Relaxed structures: ZnS

A uniaxial stress strained ZnS along [0001]. Positive strain is tensile. The atoms and the rest of the lattice relaxed, so that the only stress is the imposed one.

ZnS (P63mc), relaxed in BEEF-vdW (VASP):
{"group": "P6_3mc", "cell": {"a": 3.867, "c": 12.666}, "sites": [["S", "2a", 0, 0, 0.1872], ["S", "2b", "1/3", "2/3", 0.4376], ["Zn", "2a", 0, 0, 0.0001], ["Zn", "2b", "1/3", "2/3", 0.2501]]}

ZnS (P63mc), relaxed in vdW-DF (SIESTA):
{"group": "P6_3mc", "cell": {"a": 3.904, "c": 12.763}, "sites": [["S", "2a", 0, 0, 0.1874], ["S", "2b", "1/3", "2/3", 0.4376], ["Zn", "2a", 0, 0, 0], ["Zn", "2b", "1/3", "2/3", 0.25]]}

ZnS (P63mc), -1% uniaxial strain along [0001], relaxed in LDA (GPAW):
{"group": "P6_3mc", "cell": {"a": 3.742, "c": 12.11}, "sites": [["S", "2a", 0, 0, 0.1877], ["S", "2b", "1/3", "2/3", 0.4381], ["Zn", "2a", 0, 0, 0.4996], ["Zn", "2b", "1/3", "2/3", 0.2495]]}

ZnS (P63mc), -1% uniaxial strain along [0001], relaxed in BEEF-vdW (VASP):
{"group": "P6_3mc", "cell": {"a": 3.876, "c": 12.537}, "sites": [["S", "2a", 0, 0, 0.1877], ["S", "2b", "1/3", "2/3", 0.4381], ["Zn", "2a", 0, 0, 0.4996], ["Zn", "2b", "1/3", "2/3", 0.2495]]}

ZnS (P63mc), -1% uniaxial strain along [0001], relaxed in vdW-DF (SIESTA):
{"group": "P6_3mc", "cell": {"a": 3.912, "c": 12.635}, "sites": [["S", "2a", 0, 0, 0.1879], ["S", "2b", "1/3", "2/3", 0.4381], ["Zn", "2a", 0, 0, 0.4996], ["Zn", "2b", "1/3", "2/3", 0.2493]]}

ZnS (P63mc), -0.5% uniaxial strain along [0001], relaxed in r2SCAN (VASP):
{"group": "P6_3mc", "cell": {"a": 3.812, "c": 12.398}, "sites": [["S", "2a", 0, 0, 0.1875], ["S", "2b", "1/3", "2/3", 0.4379], ["Zn", "2a", 0, 0, 0.4998], ["Zn", "2b", "1/3", "2/3", 0.2498]]}

ZnS (P63mc), -0.5% uniaxial strain along [0001], relaxed in LDA (GPAW):
{"group": "P6_3mc", "cell": {"a": 3.738, "c": 12.171}, "sites": [["S", "2a", 0, 0, 0.1874], ["S", "2b", "1/3", "2/3", 0.4378], ["Zn", "2a", 0, 0, 0.4999], ["Zn", "2b", "1/3", "2/3", 0.2498]]}

ZnS (P63mc), -0.5% uniaxial strain along [0001], relaxed in BEEF-vdW (VASP):
{"group": "P6_3mc", "cell": {"a": 3.872, "c": 12.601}, "sites": [["S", "2a", 0, 0, 0.1875], ["S", "2b", "1/3", "2/3", 0.4379], ["Zn", "2a", 0, 0, 0.4998], ["Zn", "2b", "1/3", "2/3", 0.2498]]}

ZnS (P63mc), -0.5% uniaxial strain along [0001], relaxed in vdW-DF (SIESTA):
{"group": "P6_3mc", "cell": {"a": 3.908, "c": 12.699}, "sites": [["S", "2a", 0, 0, 0.1876], ["S", "2b", "1/3", "2/3", 0.4378], ["Zn", "2a", 0, 0, 0.4999], ["Zn", "2b", "1/3", "2/3", 0.2497]]}

ZnS (P63mc), +0.5% uniaxial strain along [0001], relaxed in HSE06 (VASP):
{"group": "P6_3mc", "cell": {"a": 3.83, "c": 12.631}, "sites": [["S", "2a", 0, 0, 0.187], ["S", "2b", "1/3", "2/3", 0.4373], ["Zn", "2a", 0, 0, 0.0004], ["Zn", "2b", "1/3", "2/3", 0.2504]]}

ZnS (P63mc), +0.5% uniaxial strain along [0001], relaxed in r2SCAN (VASP):
{"group": "P6_3mc", "cell": {"a": 3.803, "c": 12.523}, "sites": [["S", "2a", 0, 0, 0.1869], ["S", "2b", "1/3", "2/3", 0.4373], ["Zn", "2a", 0, 0, 0.0004], ["Zn", "2b", "1/3", "2/3", 0.2504]]}

ZnS (P63mc), +0.5% uniaxial strain along [0001], relaxed in LDA (GPAW):
{"group": "P6_3mc", "cell": {"a": 3.728, "c": 12.293}, "sites": [["S", "2a", 0, 0, 0.1868], ["S", "2b", "1/3", "2/3", 0.4372], ["Zn", "2a", 0, 0, 0.0006], ["Zn", "2b", "1/3", "2/3", 0.2504]]}

ZnS (P63mc), +0.5% uniaxial strain along [0001], relaxed in BEEF-vdW (VASP):
{"group": "P6_3mc", "cell": {"a": 3.863, "c": 12.727}, "sites": [["S", "2a", 0, 0, 0.187], ["S", "2b", "1/3", "2/3", 0.4373], ["Zn", "2a", 0, 0, 0.0004], ["Zn", "2b", "1/3", "2/3", 0.2503]]}

ZnS (P63mc), +0.5% uniaxial strain along [0001], relaxed in vdW-DF (SIESTA):
{"group": "P6_3mc", "cell": {"a": 3.899, "c": 12.827}, "sites": [["S", "2a", 0, 0, 0.1871], ["S", "2b", "1/3", "2/3", 0.4373], ["Zn", "2a", 0, 0, 0.0004], ["Zn", "2b", "1/3", "2/3", 0.2501]]}

ZnS (P63mc), +1% uniaxial strain along [0001], relaxed in LDA (GPAW):
{"group": "P6_3mc", "cell": {"a": 3.724, "c": 12.354}, "sites": [["S", "2a", 0, 0, 0.1866], ["S", "2b", "1/3", "2/3", 0.4369], ["Zn", "2a", 0, 0, 0.0008], ["Zn", "2b", "1/3", "2/3", 0.2507]]}

ZnS (P63mc), +1% uniaxial strain along [0001], relaxed in BEEF-vdW (VASP):
{"group": "P6_3mc", "cell": {"a": 3.859, "c": 12.791}, "sites": [["S", "2a", 0, 0, 0.1868], ["S", "2b", "1/3", "2/3", 0.4371], ["Zn", "2a", 0, 0, 0.0006], ["Zn", "2b", "1/3", "2/3", 0.2505]]}

ZnS (P63mc), +1% uniaxial strain along [0001], relaxed in vdW-DF (SIESTA):
{"group": "P6_3mc", "cell": {"a": 3.895, "c": 12.891}, "sites": [["S", "2a", 0, 0, 0.1868], ["S", "2b", "1/3", "2/3", 0.4371], ["Zn", "2a", 0, 0, 0.0006], ["Zn", "2b", "1/3", "2/3", 0.2504]]}

ZnS (P63mc), +1% uniaxial strain along [0001], other dimensions held, relaxed in HSE06 (VASP):
{"group": "P6_3mc", "cell": {"a": 3.842, "c": 12.694}, "sites": [["S", "2a", 0, 0, 0.1869], ["S", "2b", "1/3", "2/3", 0.4372], ["Zn", "2a", 0, 0, 0.0004], ["Zn", "2b", "1/3", "2/3", 0.2504]]}

ZnS (P63mc), +1% uniaxial strain along [0001], other dimensions held, relaxed in r2SCAN (VASP):
{"group": "P6_3mc", "cell": {"a": 3.808, "c": 12.585}, "sites": [["S", "2a", 0, 0, 0.1868], ["S", "2b", "1/3", "2/3", 0.4371], ["Zn", "2a", 0, 0, 0.0006], ["Zn", "2b", "1/3", "2/3", 0.2505]]}

ZnS (P63mc), +1% uniaxial strain along [0001], other dimensions held, relaxed in LDA (GPAW):
{"group": "P6_3mc", "cell": {"a": 3.734, "c": 12.354}, "sites": [["S", "2a", 0, 0, 0.1867], ["S", "2b", "1/3", "2/3", 0.4371], ["Zn", "2a", 0, 0, 0.0007], ["Zn", "2b", "1/3", "2/3", 0.2505]]}

ZnS (P63mc), +1% uniaxial strain along [0001], other dimensions held, relaxed in BEEF-vdW (VASP):
{"group": "P6_3mc", "cell": {"a": 3.867, "c": 12.791}, "sites": [["S", "2a", 0, 0, 0.1869], ["S", "2b", "1/3", "2/3", 0.4372], ["Zn", "2a", 0, 0, 0.0005], ["Zn", "2b", "1/3", "2/3", 0.2505]]}

ZnS (P63mc), +1% uniaxial strain along [0001], other dimensions held, relaxed in vdW-DF (SIESTA):
{"group": "P6_3mc", "cell": {"a": 3.903, "c": 12.891}, "sites": [["S", "2a", 0, 0, 0.1869], ["S", "2b", "1/3", "2/3", 0.4372], ["Zn", "2a", 0, 0, 0.0005], ["Zn", "2b", "1/3", "2/3", 0.2503]]}
